Crystal record: CaH12O6I2 (P321)

CaH12O6I2 was built from CaH12O6Br2 (P321) by replacing Br by I.

The geometry is from PBEsol (Quantum ESPRESSO, 40 Ry cutoff) under symmetry constraints. Single-point runs followed with the hybrid HSE06 (VASP) and LAK (VASP). Values from the machine-learned potential SevenNet-l3i5 follow a separate relaxation.

Computing times, on virtual CPUs of a shared server
Method | k-points | One run
PBEsol (Quantum ESPRESSO) | 3×3×5 | 2.5 min on 2 CPUs
LAK (VASP) | 3×3×5 | not given
HSE06 (VASP) | 2×2×3 | not given
SevenNet-l3i5 | n/a | 2.3 s on 1 CPU
One run is the wall time to compute the 21-atom cell from scratch, at fixed geometry with those k-points, plus any analysis of its bands, orbitals and charges, which differs between methods.

Spin-orbit coupling is left out of the properties listed below, though the crystal holds I. The formation energy's elemental references include the I2 molecule.

Trigonal, P321 (No. 150), with a = 8.370 Å, c = 4.064 Å
H 6g (0.0947, 0.4068, 0.098), 6g (0.3219, 0.2145, 0.473)
O 3e (0, 0.2870, 0), 3f (0, 0.8054, 1/2)
Ca 1a (0, 0, 0)
I 2d (1/3, 2/3, 0.433)

At 0 K, SevenNet-l3i5 finds no imaginary vibration in a supercell of 42 atoms.

Property | Method and value
Band gap (eV) | PBEsol gives 3.31, HSE06 gives 4.54, LAK gives 3.74
Formation energy (eV/atom) | PBEsol gives −1.229, SevenNet-l3i5 gives −1.135
Volume per atom (Å³) | PBEsol gives 11.74, SevenNet-l3i5 gives 12.61
Bulk modulus (GPa) | SevenNet-l3i5 gives 16
Harmonic-mean electron mass (m_e) | PBEsol gives 0.367, LAK gives 0.367

In PBEsol the gap is direct; the valence edge is mainly I p.